Relaxed structures: Ge3N4

In Ge3N4, one Ge atom in 18 was replaced by Fe, Cu or Se. All runs used one cell of 42 atoms, in which the atoms and the lattice relaxed.

Ge3N4 (P63/m), relaxed in rev-vdW-DF2 (VASP):
{"group": "P6_3/m", "cell": {"a": 8.159, "c": 3.13}, "sites": [["Ge", "6h", 0.1684, 0.4066, 0.25], ["N", "2c", "1/3", "2/3", 0.25], ["N", "6h", 0.0248, 0.3305, 0.75]]}

Ge3N4 (P63/m), relaxed in CAM-B3LYP (our DFT code):
{"group": "P6_3/m", "cell": {"a": 8.029, "c": 3.077}, "sites": [["Ge", "6h", 0.1731, 0.4059, 0.25], ["N", "2c", "1/3", "2/3", 0.25], ["N", "6h", 0.0299, 0.3307, 0.75]]}

Fe substituting for Ge in Ge3N4 (P63/m), 1 in 18, spin-polarized, relaxed in HSE06 (our DFT code):
42
Lattice="8.0718 0.0193 0 -4.019 6.9209 0 0 0 9.2581" pbc="T T T"
N 5.504 0.211 0.772
N 1.489 2.13 0.772
Fe -0.228 2.809 0.772
N 0.033 4.616 0.772
N 5.135 4.678 0.772
Ge 1.74 5.311 0.772
Ge -1.448 5.736 0.772
Ge 5.488 1.203 2.326
Ge 2.355 1.649 2.322
N -1.115 2.279 2.341
N 4.049 2.33 2.322
Ge 4.303 4.138 2.319
N 2.598 4.839 2.319
N -1.462 6.732 2.311
N 5.495 0.195 3.861
N 1.462 2.101 3.858
Ge -0.252 2.792 3.86
N 0.003 4.607 3.856
N 5.144 4.672 3.86
Ge 1.701 5.291 3.859
Ge -1.436 5.737 3.86
Ge 5.493 1.197 5.401
Ge 2.347 1.64 5.401
N -1.09 2.263 5.401
N 4.048 2.324 5.401
Ge 4.296 4.136 5.401
N 2.587 4.828 5.401
N -1.461 6.732 5.401
N 5.495 0.195 6.94
N 1.462 2.101 6.943
Ge -0.252 2.792 6.941
N 0.003 4.607 6.945
N 5.144 4.672 6.941
Ge 1.701 5.291 6.942
Ge -1.436 5.737 6.941
Ge 5.488 1.203 8.476
Ge 2.355 1.649 8.479
N -1.115 2.279 8.46
N 4.049 2.33 8.479
Ge 4.303 4.138 8.482
N 2.598 4.839 8.482
N -1.462 6.732 8.49

Fe substituting for Ge in Ge3N4 (P63/m), 1 in 18, spin-polarized, relaxed in PBEsol (our DFT code):
42
Lattice="8.0836 0.0255 0 -4.0196 6.9404 0 0 0 9.2703" pbc="T T T"
N 5.499 0.197 0.773
N 1.478 2.181 0.773
Fe -0.239 2.806 0.773
N 0.037 4.608 0.773
N 5.162 4.711 0.773
Ge 1.739 5.309 0.773
Ge -1.418 5.76 0.773
Ge 5.49 1.193 2.326
Ge 2.354 1.677 2.324
N -1.116 2.273 2.326
N 4.061 2.343 2.323
Ge 4.331 4.156 2.318
N 2.612 4.838 2.321
N -1.454 6.774 2.311
N 5.495 0.182 3.866
N 1.455 2.129 3.862
Ge -0.272 2.807 3.859
N 0.001 4.625 3.857
N 5.175 4.689 3.865
Ge 1.713 5.29 3.863
Ge -1.428 5.775 3.863
Ge 5.495 1.19 5.408
Ge 2.342 1.668 5.408
N -1.108 2.271 5.408
N 4.055 2.333 5.408
Ge 4.325 4.147 5.408
N 2.602 4.826 5.408
N -1.458 6.773 5.408
N 5.495 0.182 6.949
N 1.455 2.129 6.953
Ge -0.272 2.807 6.957
N 0.001 4.625 6.958
N 5.175 4.689 6.951
Ge 1.713 5.29 6.952
Ge -1.428 5.775 6.952
Ge 5.49 1.193 8.49
Ge 2.354 1.677 8.492
N -1.116 2.273 8.49
N 4.061 2.343 8.492
Ge 4.331 4.156 8.497
N 2.612 4.838 8.495
N -1.454 6.774 8.504

Fe substituting for Ge in Ge3N4 (P63/m), 1 in 18, spin-polarized, relaxed in r2SCAN (our DFT code):
42
Lattice="8.0763 0.023 0 -4.0182 6.9282 0 0 0 9.2638" pbc="T T T"
N 5.504 0.212 0.772
N 1.495 2.151 0.772
Fe -0.224 2.808 0.772
N 0.037 4.619 0.772
N 5.146 4.688 0.772
Ge 1.738 5.317 0.772
Ge -1.436 5.741 0.772
Ge 5.491 1.204 2.327
Ge 2.357 1.656 2.324
N -1.114 2.276 2.341
N 4.053 2.336 2.324
Ge 4.31 4.148 2.319
N 2.603 4.845 2.32
N -1.46 6.745 2.312
N 5.493 0.194 3.864
N 1.462 2.109 3.86
Ge -0.256 2.797 3.861
N 0.003 4.614 3.858
N 5.154 4.678 3.863
Ge 1.704 5.295 3.861
Ge -1.435 5.747 3.861
Ge 5.496 1.198 5.404
Ge 2.347 1.646 5.404
N -1.093 2.264 5.404
N 4.05 2.328 5.404
Ge 4.303 4.142 5.404
N 2.591 4.831 5.404
N -1.461 6.743 5.404
N 5.493 0.194 6.944
N 1.462 2.109 6.947
Ge -0.256 2.797 6.947
N 5.154 4.678 6.945
Ge 1.704 5.295 6.947
Ge -1.435 5.747 6.946
N 0.003 4.614 6.95
Ge 5.491 1.204 8.481
Ge 2.357 1.656 8.483
N -1.114 2.276 8.467
N 4.053 2.336 8.484
Ge 4.31 4.148 8.489
N 2.603 4.845 8.488
N -1.46 6.745 8.496

Fe substituting for Ge in Ge3N4 (P63/m), 1 in 18, spin-polarized, relaxed in r2SCAN+rVV10 (our DFT code):
42
Lattice="8.0607 0.024 0 -4.0095 6.9165 0 0 0 9.2477" pbc="T T T"
N 5.492 0.207 0.771
N 1.488 2.155 0.771
Fe -0.233 2.805 0.771
N 0.037 4.611 0.771
N 5.143 4.683 0.771
Ge 1.738 5.302 0.771
Ge -1.429 5.738 0.771
Ge 5.477 1.196 2.323
Ge 2.35 1.66 2.319
N -1.116 2.27 2.335
N 4.047 2.333 2.319
Ge 4.309 4.14 2.314
N 2.601 4.831 2.316
N -1.454 6.74 2.308
N 5.48 0.188 3.857
N 1.457 2.112 3.854
Ge -0.26 2.793 3.854
N 0.002 4.606 3.85
N 5.15 4.672 3.856
Ge 1.704 5.28 3.854
Ge -1.429 5.744 3.855
Ge 5.482 1.191 5.394
Ge 2.341 1.65 5.394
N -1.096 2.26 5.394
N 4.044 2.325 5.394
Ge 4.302 4.135 5.394
N 2.59 4.818 5.394
N -1.455 6.739 5.394
N 5.48 0.188 6.932
N 1.457 2.112 6.935
Ge -0.26 2.793 6.935
N 0.002 4.606 6.939
N 5.15 4.672 6.933
Ge 1.704 5.28 6.935
Ge -1.429 5.744 6.934
Ge 5.477 1.196 8.466
Ge 2.35 1.66 8.47
N -1.116 2.27 8.454
N 4.047 2.333 8.47
Ge 4.309 4.14 8.475
N 2.601 4.831 8.473
N -1.454 6.74 8.481

Fe substituting for Ge in Ge3N4 (P63/m), 1 in 18, spin-polarized, relaxed in CAM-B3LYP (our DFT code):
42
Lattice="8.0664 0.0169 0 -4.0184 6.914 0 0 0 9.252" pbc="T T T"
N 5.502 0.216 0.771
N 1.492 2.117 0.771
Fe -0.214 2.802 0.771
N 0.027 4.598 0.771
N 5.114 4.669 0.771
Ge 1.733 5.314 0.771
Ge -1.463 5.716 0.771
Ge 5.493 1.212 2.321
Ge 2.357 1.631 2.321
N -1.105 2.288 2.339
N 4.044 2.324 2.32
Ge 4.284 4.133 2.318
N 2.586 4.841 2.317
N -1.467 6.71 2.308
N 5.503 0.209 3.858
N 1.467 2.085 3.855
Ge -0.238 2.789 3.856
N 0.004 4.605 3.854
N 5.127 4.664 3.857
Ge 1.695 5.301 3.858
Ge -1.444 5.719 3.857
Ge 5.498 1.207 5.397
Ge 2.349 1.625 5.397
N -1.077 2.266 5.397
N 4.044 2.321 5.397
Ge 4.279 4.133 5.397
N 2.578 4.834 5.397
N -1.465 6.713 5.397
N 5.503 0.209 6.936
N 1.467 2.085 6.939
Ge -0.238 2.789 6.938
N 0.004 4.605 6.94
N 5.127 4.664 6.937
Ge 1.695 5.301 6.936
Ge -1.444 5.719 6.937
Ge 5.493 1.212 8.473
Ge 2.357 1.631 8.473
N -1.105 2.288 8.455
N 4.044 2.324 8.474
Ge 4.284 4.133 8.476
N 2.586 4.841 8.477
N -1.467 6.71 8.486

Cu substituting for Ge in Ge3N4 (P63/m), 1 in 18, spin-polarized, relaxed in HSE06 (our DFT code):
42
Lattice="8.045 0.0349 0 -3.9923 6.9609 0 0 0 9.2644" pbc="T T T"
N 5.524 0.243 0.772
N 1.526 2.159 0.772
Cu -0.216 2.845 0.772
N 0.032 4.696 0.772
N 5.103 4.724 0.772
Ge 1.781 5.398 0.772
Ge -1.491 5.803 0.772
Ge 5.518 1.23 2.331
Ge 2.357 1.647 2.341
N 4.046 2.336 2.319
Ge 4.296 4.146 2.322
N 2.591 4.866 2.32
N -1.481 6.769 2.322
N -1.11 2.307 2.374
N 0.007 4.644 3.809
N 5.48 0.204 3.867
N 1.475 2.125 3.868
Ge -0.243 2.812 3.853
N 5.117 4.706 3.866
Ge 1.703 5.342 3.862
Ge -1.444 5.763 3.865
Ge 5.503 1.215 5.404
Ge 2.35 1.644 5.404
N -1.073 2.299 5.404
N 4.049 2.334 5.404
Ge 4.279 4.149 5.404
N 2.572 4.851 5.404
N -1.458 6.763 5.404
N 5.48 0.204 6.942
N 1.475 2.125 6.94
N 5.117 4.706 6.943
Ge 1.703 5.342 6.947
Ge -1.444 5.763 6.943
Ge -0.243 2.812 6.955
N 0.007 4.644 7
N -1.11 2.307 8.435
Ge 5.518 1.23 8.477
Ge 2.357 1.647 8.468
N 4.046 2.336 8.489
Ge 4.296 4.146 8.487
N 2.591 4.866 8.489
N -1.481 6.769 8.486

Cu substituting for Ge in Ge3N4 (P63/m), 1 in 18, spin-polarized, relaxed in PBEsol (our DFT code):
42
Lattice="8.0678 0.0203 0 -4.0163 6.9843 0 0 0 9.2721" pbc="T T T"
N 5.534 0.212 0.773
N 1.497 2.154 0.773
Cu -0.236 2.866 0.773
N 0.019 4.699 0.773
N 5.125 4.74 0.773
Ge 1.75 5.368 0.773
Ge -1.461 5.817 0.773
Ge 5.51 1.207 2.328
Ge 2.347 1.661 2.328
N 4.053 2.337 2.328
Ge 4.318 4.153 2.319
N 2.6 4.858 2.32
N -1.476 6.803 2.325
N -1.14 2.331 2.353
N 0.001 4.654 3.84
N 5.489 0.18 3.868
N 1.46 2.138 3.866
Ge -0.264 2.823 3.855
N 5.148 4.706 3.868
Ge 1.712 5.333 3.863
Ge -1.441 5.796 3.866
Ge 5.497 1.193 5.409
Ge 2.339 1.658 5.409
N -1.1 2.3 5.409
N 4.051 2.331 5.409
Ge 4.306 4.15 5.409
N 2.589 4.847 5.409
N -1.463 6.8 5.409
N 5.489 0.18 6.95
N 5.148 4.706 6.95
N 1.46 2.138 6.951
Ge -0.264 2.823 6.963
N 0.001 4.654 6.977
Ge 1.712 5.333 6.954
Ge -1.441 5.796 6.951
Ge 5.51 1.207 8.489
Ge 2.347 1.661 8.489
N -1.14 2.331 8.464
N 4.053 2.337 8.489
Ge 4.318 4.153 8.499
N 2.6 4.858 8.497
N -1.476 6.803 8.493

Cu substituting for Ge in Ge3N4 (P63/m), 1 in 18, spin-polarized, relaxed in r2SCAN (our DFT code):
42
Lattice="8.0518 0.0233 0 -4.0058 6.9726 0 0 0 9.2632" pbc="T T T"
N 5.528 0.227 0.772
N 1.509 2.147 0.772
Cu -0.229 2.862 0.772
N 0.021 4.7 0.772
N 5.11 4.72 0.772
Ge 1.754 5.38 0.772
Ge -1.477 5.803 0.772
Ge 5.508 1.218 2.327
Ge 2.348 1.647 2.33
N 4.044 2.334 2.323
Ge 4.296 4.147 2.318
N 2.59 4.866 2.319
N -1.482 6.78 2.323
N -1.119 2.317 2.362
N 0.003 4.648 3.831
N 5.484 0.195 3.865
N 1.468 2.125 3.865
Ge -0.246 2.819 3.854
N 5.125 4.697 3.864
Ge 1.704 5.341 3.861
Ge -1.447 5.774 3.863
Ge 5.498 1.206 5.404
Ge 2.343 1.643 5.404
N -1.083 2.3 5.404
N 4.045 2.33 5.404
Ge 4.283 4.147 5.404
N 2.577 4.853 5.404
N -1.466 6.776 5.404
N 5.484 0.195 6.942
N 1.468 2.125 6.942
N 5.125 4.697 6.943
Ge 1.704 5.341 6.947
Ge -1.447 5.774 6.944
Ge -0.246 2.819 6.953
N 0.003 4.648 6.977
N -1.119 2.317 8.445
Ge 5.508 1.218 8.48
Ge 2.348 1.647 8.477
N 4.044 2.334 8.485
Ge 4.296 4.147 8.489
N 2.59 4.866 8.488
N -1.482 6.78 8.484

Cu substituting for Ge in Ge3N4 (P63/m), 1 in 18, spin-polarized, relaxed in r2SCAN+rVV10 (our DFT code):
42
Lattice="8.0353 0.0244 0 -3.9965 6.9581 0 0 0 9.2492" pbc="T T T"
N 5.515 0.22 0.771
N 1.501 2.15 0.771
Cu -0.236 2.856 0.771
N 0.02 4.688 0.771
N 5.104 4.714 0.771
Ge 1.753 5.361 0.771
Ge -1.47 5.796 0.771
Ge 5.495 1.21 2.323
Ge 2.341 1.65 2.326
N 4.037 2.329 2.318
Ge 4.295 4.138 2.315
N 2.588 4.849 2.315
N -1.475 6.773 2.319
N -1.122 2.313 2.358
Ge -0.251 2.814 3.848
N 0.003 4.64 3.824
N 5.471 0.19 3.859
N 1.463 2.128 3.859
N 5.121 4.69 3.858
Ge 1.704 5.325 3.855
Ge -1.44 5.769 3.857
Ge 5.485 1.2 5.395
Ge 2.337 1.646 5.395
N -1.086 2.295 5.395
N 4.038 2.326 5.395
Ge 4.282 4.139 5.395
N 2.575 4.838 5.395
N -1.46 6.768 5.395
N 5.471 0.19 6.932
N 1.463 2.128 6.932
Ge -0.251 2.814 6.943
N 5.121 4.69 6.932
Ge 1.704 5.325 6.936
Ge -1.44 5.769 6.933
N 0.003 4.64 6.967
N -1.122 2.313 8.433
Ge 5.495 1.21 8.468
Ge 2.341 1.65 8.465
N 4.037 2.329 8.472
Ge 4.295 4.138 8.476
N 2.588 4.849 8.475
N -1.475 6.773 8.472

Cu substituting for Ge in Ge3N4 (P63/m), 1 in 18, spin-polarized, relaxed in CAM-B3LYP (our DFT code):
42
Lattice="8.0486 0.0525 0 -3.9787 6.9497 0 0 0 9.2639" pbc="T T T"
N 5.527 0.274 0.772
N 1.552 2.151 0.772
Cu -0.205 2.865 0.772
N 0.056 4.712 0.772
N 5.108 4.737 0.772
Ge 1.796 5.43 0.772
Ge -1.487 5.793 0.772
Ge 5.542 1.252 2.334
N 4.058 2.351 2.315
Ge 4.296 4.162 2.322
N 2.588 4.871 2.317
N -1.481 6.757 2.322
Ge 2.39 1.64 2.366
N -1.087 2.279 2.38
Ge -0.233 2.799 3.849
N 0.009 4.637 3.809
N 5.476 0.22 3.866
N 1.494 2.127 3.871
N 5.114 4.719 3.866
Ge 1.699 5.348 3.862
Ge -1.445 5.746 3.868
Ge 5.519 1.228 5.404
Ge 2.365 1.643 5.404
N -1.054 2.283 5.404
N 4.059 2.343 5.404
Ge 4.274 4.16 5.404
N 2.57 4.86 5.404
N -1.454 6.75 5.404
N 5.476 0.22 6.942
N 1.494 2.127 6.937
N 5.114 4.719 6.941
Ge 1.699 5.348 6.946
Ge -1.445 5.746 6.94
Ge -0.233 2.799 6.959
N 0.009 4.637 6.999
Ge 2.39 1.64 8.442
N -1.087 2.279 8.428
Ge 5.542 1.252 8.474
N 4.058 2.351 8.493
Ge 4.296 4.162 8.486
N 2.588 4.871 8.491
N -1.481 6.757 8.486

Se substituting for Ge in Ge3N4 (P63/m), 1 in 18, relaxed in HSE06 (our DFT code):
42
Lattice="7.9893 0.0835 0 -3.9221 6.9113 0 0 0 9.3567" pbc="T T T"
N 5.478 0.295 0.78
N 1.381 2.252 0.78
Se -0.381 2.895 0.78
N 0.091 4.716 0.78
N 5.166 4.694 0.78
Ge 1.795 5.396 0.78
Ge -1.409 5.81 0.78
N 4.025 2.372 2.31
Ge 4.299 4.181 2.343
N 2.615 4.903 2.342
N -1.474 6.785 2.336
Ge 5.461 1.221 2.38
Ge 2.305 1.72 2.351
N -0.923 1.983 2.537
N 5.346 0.206 3.917
N 1.551 2.227 3.932
N 0.013 4.612 3.879
N 5.137 4.707 3.896
Ge 1.711 5.303 3.903
Ge -1.406 5.771 3.897
Ge -0.203 2.783 3.953
Ge 5.481 1.203 5.458
Ge 2.398 1.683 5.458
N -1.034 2.221 5.458
N 4.081 2.367 5.458
Ge 4.304 4.176 5.458
N 2.605 4.884 5.458
N -1.46 6.751 5.458
N 5.346 0.206 6.999
N 1.551 2.227 6.984
Ge -0.203 2.783 6.963
N 0.013 4.612 7.037
N 5.137 4.707 7.02
Ge 1.711 5.303 7.013
Ge -1.406 5.771 7.02
N -0.923 1.983 8.379
Ge 5.461 1.221 8.536
Ge 2.305 1.72 8.565
N 4.025 2.372 8.607
Ge 4.299 4.181 8.573
N 2.615 4.903 8.574
N -1.474 6.785 8.58

Se substituting for Ge in Ge3N4 (P63/m), 1 in 18, relaxed in PBEsol (our DFT code):
42
Lattice="8.0137 0.0852 0 -3.933 6.9408 0 0 0 9.356" pbc="T T T"
N 5.47 0.286 0.78
N 1.409 2.302 0.78
Se -0.39 2.919 0.78
N 5.237 4.679 0.78
N 0.101 4.77 0.78
Ge 1.815 5.415 0.78
Ge -1.396 5.86 0.78
Ge 2.307 1.747 2.35
N 4.037 2.384 2.315
Ge 4.337 4.193 2.343
N 2.652 4.932 2.341
N -1.497 6.834 2.34
Ge 5.457 1.211 2.38
N -0.929 1.948 2.523
N 5.322 0.185 3.916
N 1.546 2.278 3.929
Ge -0.231 2.797 3.944
N 0.012 4.63 3.875
N 5.188 4.708 3.896
Ge 1.725 5.306 3.901
Ge -1.399 5.812 3.896
Ge 5.479 1.19 5.458
Ge 2.39 1.71 5.458
N -1.052 2.213 5.458
N 4.089 2.374 5.458
Ge 4.339 4.186 5.458
N 2.637 4.912 5.458
N -1.487 6.798 5.458
N 5.322 0.185 6.999
N 1.546 2.278 6.986
Ge -0.231 2.797 6.971
N 0.012 4.63 7.04
N 5.188 4.708 7.019
Ge 1.725 5.306 7.014
Ge -1.399 5.812 7.019
N -0.929 1.948 8.392
Ge 5.457 1.211 8.535
Ge 2.307 1.747 8.566
N 4.037 2.384 8.6
Ge 4.337 4.193 8.573
N 2.652 4.932 8.574
N -1.497 6.834 8.575

Se substituting for Ge in Ge3N4 (P63/m), 1 in 18, relaxed in r2SCAN (our DFT code):
42
Lattice="8.0051 0.0874 0 -3.9267 6.9232 0 0 0 9.3539" pbc="T T T"
N 5.478 0.299 0.779
N 1.409 2.276 0.779
Se -0.369 2.909 0.779
N 5.191 4.7 0.779
N 0.098 4.751 0.779
Ge 1.806 5.413 0.779
Ge -1.408 5.832 0.779
N 4.036 2.382 2.313
Ge 4.313 4.193 2.342
N 2.629 4.919 2.342
N -1.481 6.805 2.339
Ge 5.465 1.222 2.38
Ge 2.315 1.73 2.353
N -0.917 1.947 2.538
N 5.335 0.201 3.916
N 1.555 2.248 3.931
Ge -0.208 2.784 3.948
N 0.011 4.617 3.875
N 5.157 4.713 3.895
Ge 1.714 5.309 3.901
Ge -1.406 5.784 3.896
Ge 5.486 1.203 5.456
Ge 2.401 1.691 5.456
N -1.037 2.215 5.456
N 4.089 2.373 5.456
Ge 4.316 4.185 5.456
N 2.616 4.898 5.456
N -1.469 6.768 5.456
N 5.335 0.201 6.996
N 1.555 2.248 6.982
Ge -0.208 2.784 6.965
N 0.011 4.617 7.038
N 5.157 4.713 7.017
Ge 1.714 5.309 7.012
Ge -1.406 5.784 7.017
N -0.917 1.947 8.375
Ge 5.465 1.222 8.533
Ge 2.315 1.73 8.56
N 4.036 2.382 8.6
Ge 4.313 4.193 8.571
N 2.629 4.919 8.571
N -1.481 6.805 8.574

Se substituting for Ge in Ge3N4 (P63/m), 1 in 18, relaxed in rev-vdW-DF2 (VASP):
42
Lattice="8.1108 0.0876 0 -3.9793 7.0234 0 0 0 9.4788" pbc="T T T"
N 5.493 0.277 0.79
N 1.441 2.374 0.79
Se -0.389 2.955 0.79
N 5.321 4.723 0.79
N 0.098 4.817 0.79
Ge 1.839 5.471 0.79
Ge -1.41 5.94 0.79
N 4.091 2.417 2.344
Ge 5.521 1.219 2.409
Ge 2.334 1.782 2.382
Ge 4.399 4.248 2.373
N 2.696 5.002 2.373
N -1.533 6.925 2.371
N -0.911 1.921 2.543
N 0.008 4.685 3.922
N 5.274 4.747 3.947
Ge -1.414 5.893 3.947
N 5.348 0.179 3.966
N 1.574 2.347 3.98
Ge -0.244 2.826 3.989
Ge 1.748 5.362 3.952
Ge 5.539 1.194 5.529
Ge 2.414 1.744 5.529
N -1.06 2.217 5.529
N 4.139 2.404 5.529
Ge 4.401 4.237 5.529
N 2.684 4.989 5.529
N -1.531 6.89 5.529
N 5.348 0.179 7.093
N 1.574 2.347 7.079
Ge -0.244 2.826 7.07
N 0.008 4.685 7.136
N 5.274 4.747 7.112
Ge 1.748 5.362 7.107
Ge -1.414 5.893 7.111
N -0.911 1.921 8.516
Ge 5.521 1.219 8.65
Ge 2.334 1.782 8.677
N 4.091 2.417 8.715
Ge 4.399 4.248 8.686
N 2.696 5.002 8.686
N -1.533 6.925 8.688

Se substituting for Ge in Ge3N4 (P63/m), 1 in 18, relaxed in r2SCAN+rVV10 (our DFT code):
42
Lattice="7.986 0.0891 0 -3.9156 6.906 0 0 0 9.3361" pbc="T T T"
N 5.452 0.292 0.778
N 1.402 2.286 0.778
Se -0.382 2.899 0.778
N 0.095 4.735 0.778
N 5.182 4.696 0.778
Ge 1.802 5.393 0.778
Ge -1.402 5.826 0.778
Ge 2.308 1.737 2.347
N 4.031 2.38 2.306
Ge 4.309 4.186 2.337
N 2.626 4.906 2.337
N -1.479 6.797 2.334
Ge 5.451 1.214 2.375
N -0.898 1.914 2.53
N 5.309 0.196 3.909
N 1.557 2.261 3.924
Ge -0.211 2.775 3.938
N 0.009 4.605 3.866
N 5.153 4.701 3.887
Ge 1.711 5.29 3.893
Ge -1.4 5.778 3.888
Ge 5.472 1.195 5.446
Ge 2.397 1.697 5.446
N -1.034 2.201 5.446
N 4.083 2.37 5.446
Ge 4.313 4.177 5.446
N 2.615 4.89 5.446
N -1.471 6.759 5.446
N 5.309 0.196 6.984
N 1.557 2.261 6.969
Ge -0.211 2.775 6.954
N 0.009 4.605 7.027
N 5.153 4.701 7.005
Ge 1.711 5.29 6.999
Ge -1.4 5.778 7.004
N -0.898 1.914 8.362
Ge 5.451 1.214 8.518
Ge 2.308 1.737 8.545
N 4.031 2.38 8.586
Ge 4.309 4.186 8.555
N 2.626 4.906 8.555
N -1.479 6.797 8.558

Se substituting for Ge in Ge3N4 (P63/m), 1 in 18, relaxed in CAM-B3LYP (our DFT code):
42
Lattice="7.9855 0.0796 0 -3.9236 6.9051 0 0 0 9.3661" pbc="T T T"
N 5.492 0.302 0.781
N 1.38 2.221 0.781
Se -0.365 2.887 0.781
N 0.086 4.7 0.781
N 5.14 4.691 0.781
Ge 1.787 5.397 0.781
Ge -1.423 5.789 0.781
N 4.019 2.364 2.313
Ge 4.281 4.174 2.345
N 2.601 4.899 2.344
N -1.469 6.761 2.337
Ge 5.469 1.23 2.384
Ge 2.309 1.698 2.356
N -0.942 2.032 2.554
N 5.368 0.218 3.922
N 1.549 2.193 3.936
N 0.016 4.609 3.888
N 5.115 4.704 3.9
Ge 1.706 5.312 3.908
Ge -1.414 5.75 3.901
Ge -0.189 2.781 3.964
Ge 5.488 1.213 5.464
Ge 2.4 1.662 5.464
N -1.024 2.227 5.464
N 4.077 2.362 5.464
Ge 4.286 4.172 5.464
N 2.591 4.879 5.464
N -1.454 6.728 5.464
N 5.368 0.218 7.006
N 1.549 2.193 6.991
Ge -0.189 2.781 6.963
N 0.016 4.609 7.039
N 5.115 4.704 7.027
Ge 1.706 5.312 7.019
Ge -1.414 5.75 7.026
N -0.942 2.032 8.373
Ge 5.469 1.23 8.543
Ge 2.309 1.698 8.571
N 4.019 2.364 8.614
Ge 4.281 4.174 8.582
N 2.601 4.899 8.583
N -1.469 6.761 8.59
